Trigonal Cu3Ni3Sn2 from first principles

This crystal was derived from Ni3Sn (P63/mmc) by making a 2 + 2 superlattice of Ni and Cu (0001) planes.

The geometry is from r2SCAN (VASP, 500 eV cutoff) under symmetry constraints. Values from PBEsol (VASP) and the machine-learned potential PET-OMat-S follow a separate relaxation.

Computing times, on virtual CPUs of a shared Intel Xeon server
Method | k-points | One run
r2SCAN (VASP) | 7×7×4 | 3.5 min on 12 CPUs
PBEsol (VASP) | 7×7×4 | 92 s on 6 CPUs
PET-OMat-S | n/a | under 1 s on 1 CPU
One run is the wall time to compute the 16-atom cell from scratch, at fixed geometry with those k-points, plus any analysis of its bands, orbitals and charges, which differs between methods.

The properties listed below are for a state with no moment on Ni. Optical values are for the mean permittivity over polarisations, from direct transitions, broadened by 0.1 eV or more, and lack excitons, local fields and phonons. They have a k-mesh of their own (10×10×6), which can leave them a few per cent off. Free electrons have Gaussian fillings of 0.2 eV here, and an assumed damping of 0.1 eV. In tests on known metals, the reflectance of orange or red light was typically 5 points off, but up to 30 in coloured ones such as copper and gold. In tests on known crystals, the index and extinction at 193 nm were typically 0.1 off, and at times 0.6.

The crystal is trigonal (P-3m1). Its primitive cell in POSCAR format:
Cu3Ni3Sn2
1.0
5.3534 0 0
-2.6767 4.6361 0
0 0 8.5453
Cu Ni Sn
6 6 4
Direct
0.6815 0.8408 0.3743
0.3185 0.1592 0.6257
0.8408 0.6815 0.6257
0.1592 0.3185 0.3743
0.1592 0.8408 0.3743
0.8408 0.1592 0.6257
0.6841 0.8421 0.8745
0.3159 0.1579 0.1255
0.8421 0.6841 0.1255
0.1579 0.3159 0.8745
0.1579 0.8421 0.8745
0.8421 0.1579 0.1255
0.6667 0.3333 0.3654
0.6667 0.3333 0.8865
0.3333 0.6667 0.1135
0.3333 0.6667 0.6346

At 0 K, PET-OMat-S finds no imaginary vibration in a supercell of 64 atoms.

Property | Method and value
Formation energy (eV/atom) | r2SCAN gives −0.056, PBEsol gives −0.129, PET-OMat-S gives −0.086
Volume per atom (Å³) | r2SCAN gives 13.26, PBEsol gives 13.08, PET-OMat-S gives 13.61
Reflectance at 589 nm (%) | r2SCAN gives 55.6, PBEsol gives 55.5
Refractive index at 589 nm | r2SCAN gives 2.25, PBEsol gives 2.29
Extinction coefficient at 193 nm | r2SCAN gives 2.12, PBEsol gives 2.22

It has no band gap in r2SCAN, and the states at the Fermi level are mainly Ni d.